Relaxed structures: V2O5

In V2O5, every V atom was replaced by Nb or Ta. Each began in the structure of V2O5, and the atoms and the lattice relaxed within its symmetry.

Ta2O5 (Pmmn), held on the lattice of V2O5, relaxed in PBEsol (VASP):
{"group": "Pmmn", "origin": 2, "cell": {"a": 3.543, "b": 11.59, "c": 4.259}, "sites": [["O", "2a", 0.25, 0.25, 0.1055], ["O", "4e", 0.25, 0.0945, 0.6005], ["O", "4e", 0.25, 0.5752, 0.9843], ["Ta", "4e", 0.25, 0.0926, 0.1827]]}
